Relaxed structures: Sn3Pb5O12

Biaxial strain was applied to Sn3Pb5O12 in the (001) plane. Positive strain is tensile. Indices refer to the conventional cell of the ordered crystal (P1). The atoms and the rest of the lattice relaxed, so that the only stress is the imposed one.

Sn3Pb5O12 (P1), -0.5% biaxial strain in the (001) plane, relaxed in PBEsol (VASP):
20
Lattice="7.4575 -0.0008 -0.0006 -0.0855 5.5197 -0.0002 -3.0038 0.0068 7.1148" pbc="T T T"
O 1.273 0.564 0.304
Pb 0.239 4.178 0.809
O 6.567 2.311 0.912
Sn 3.976 4.042 1.129
O 3.955 0.559 1.689
O 1.968 3.539 1.882
Pb 1.76 1.32 2.598
O -0.6 5.142 2.647
Pb 5.629 1.395 2.697
O 4.657 3.329 3.124
O -0.282 2.366 3.904
Sn -1.284 4.132 4.383
O 5.056 0.341 4.596
Pb 2.493 4.205 4.666
O 2.559 1.973 5.183
O 0.298 4.793 5.446
O -2.192 3.137 6.003
Pb 0.336 1.456 6.148
Sn 4.176 1.354 6.242
O 3.098 5.119 6.78

Sn3Pb5O12 (P1), +0.5% biaxial strain in the (001) plane, relaxed in r2SCAN (our DFT code):
20
Lattice="7.569 0.0017 -0.0045 -0.0849 5.5721 -0.0018 -3.0523 0.0037 7.1018" pbc="T T T"
O 1.289 0.556 0.302
Pb 0.232 4.223 0.799
O 6.753 2.31 0.937
Sn 4.004 4.092 1.192
O 4.02 0.552 1.742
O 1.985 3.584 1.848
Pb 1.778 1.356 2.531
O -0.669 5.167 2.613
Pb 5.721 1.408 2.687
O 4.729 3.346 3.114
O -0.329 2.402 3.896
Sn -1.329 4.169 4.363
O 5.172 0.361 4.596
Pb 2.507 4.225 4.703
O 2.62 2.003 5.23
O 0.276 4.85 5.366
O -2.243 3.172 5.98
Pb 0.343 1.436 6.086
Sn 4.265 1.372 6.226
O 3.197 5.191 6.745

Sn3Pb5O12 (P1), +0.5% biaxial strain in the (001) plane, relaxed in PBEsol (our DFT code):
20
Lattice="7.5336 0 0.0017 -0.0858 5.5716 -0.0001 -3.0322 0.0066 7.0594" pbc="T T T"
O 1.281 0.567 0.299
Pb 0.244 4.221 0.801
O 6.661 2.333 0.915
Sn 4.007 4.091 1.138
O 3.995 0.562 1.69
O 1.988 3.574 1.858
Pb 1.771 1.348 2.564
O -0.618 5.193 2.62
Pb 5.686 1.409 2.675
O 4.715 3.357 3.099
O -0.302 2.394 3.873
Sn -1.299 4.169 4.344
O 5.124 0.345 4.563
Pb 2.517 4.229 4.65
O 2.595 1.991 5.159
O 0.293 4.838 5.392
O -2.22 3.165 5.954
Pb 0.335 1.448 6.09
Sn 4.228 1.368 6.194
O 3.155 5.179 6.731

Sn3Pb5O12 (P1), +1% biaxial strain in the (001) plane, relaxed in r2SCAN (our DFT code):
20
Lattice="7.6067 0.0017 -0.0021 -0.0853 5.5998 -0.0021 -3.0652 0.0034 7.0737" pbc="T T T"
O 1.293 0.56 0.301
Pb 0.236 4.246 0.796
O 6.795 2.323 0.939
Sn 4.022 4.118 1.191
O 4.041 0.554 1.739
O 1.996 3.602 1.838
Pb 1.784 1.371 2.517
O -0.676 5.194 2.6
Pb 5.75 1.415 2.676
O 4.758 3.362 3.101
O -0.338 2.415 3.88
Sn -1.335 4.188 4.344
O 5.205 0.362 4.58
Pb 2.519 4.237 4.695
O 2.639 2.012 5.215
O 0.274 4.873 5.343
O -2.255 3.187 5.957
Pb 0.34 1.432 6.059
Sn 4.289 1.379 6.203
O 3.226 5.219 6.72

Sn3Pb5O12 (P1), +1% biaxial strain in the (001) plane, relaxed in PBEsol (our DFT code):
20
Lattice="7.5711 0 0.0029 -0.0862 5.5993 -0.0003 -3.0462 0.0065 7.031" pbc="T T T"
O 1.286 0.57 0.297
Pb 0.246 4.243 0.798
O 6.704 2.345 0.916
Sn 4.023 4.117 1.138
O 4.015 0.564 1.687
O 1.999 3.593 1.847
Pb 1.777 1.363 2.55
O -0.625 5.22 2.607
Pb 5.715 1.416 2.663
O 4.744 3.374 3.086
O -0.31 2.407 3.858
Sn -1.306 4.189 4.325
O 5.155 0.346 4.545
Pb 2.527 4.242 4.64
O 2.613 2.001 5.143
O 0.291 4.86 5.368
O -2.233 3.18 5.929
Pb 0.334 1.444 6.064
Sn 4.252 1.375 6.17
O 3.181 5.208 6.705

Sn3Pb5O12 (P1), +1% biaxial strain in the (001) plane, other dimensions held, relaxed in r2SCAN (our DFT code):
20
Lattice="7.6067 0.0017 -0.0073 -0.0853 5.5998 -0.0015 -3.0701 0.0042 7.1308" pbc="T T T"
O 1.295 0.555 0.303
Pb 0.228 4.245 0.8
O 6.806 2.315 0.949
Sn 4.018 4.123 1.215
O 4.038 0.559 1.765
O 1.991 3.606 1.845
Pb 1.783 1.371 2.511
O -0.69 5.188 2.618
Pb 5.751 1.416 2.701
O 4.752 3.361 3.125
O -0.345 2.416 3.917
Sn -1.343 4.19 4.379
O 5.206 0.366 4.618
Pb 2.519 4.236 4.736
O 2.636 2.013 5.268
O 0.273 4.875 5.367
O -2.263 3.191 6.004
Pb 0.344 1.432 6.085
Sn 4.29 1.38 6.252
O 3.223 5.22 6.764

Sn3Pb5O12 (P1), +1% biaxial strain in the (001) plane, other dimensions held, relaxed in PBEsol (our DFT code):
20
Lattice="7.5711 0 0.0001 -0.0862 5.5993 0 -3.0488 0.0068 7.0888" pbc="T T T"
O 1.288 0.566 0.3
Pb 0.239 4.243 0.801
O 6.717 2.336 0.928
Sn 4.019 4.121 1.165
O 4.014 0.569 1.714
O 1.993 3.597 1.856
Pb 1.776 1.363 2.544
O -0.637 5.214 2.624
Pb 5.716 1.416 2.69
O 4.74 3.372 3.111
O -0.315 2.407 3.896
Sn -1.312 4.19 4.359
O 5.159 0.35 4.585
Pb 2.527 4.24 4.686
O 2.611 2.001 5.198
O 0.291 4.863 5.392
O -2.239 3.184 5.977
Pb 0.338 1.443 6.09
Sn 4.254 1.376 6.222
O 3.181 5.209 6.75
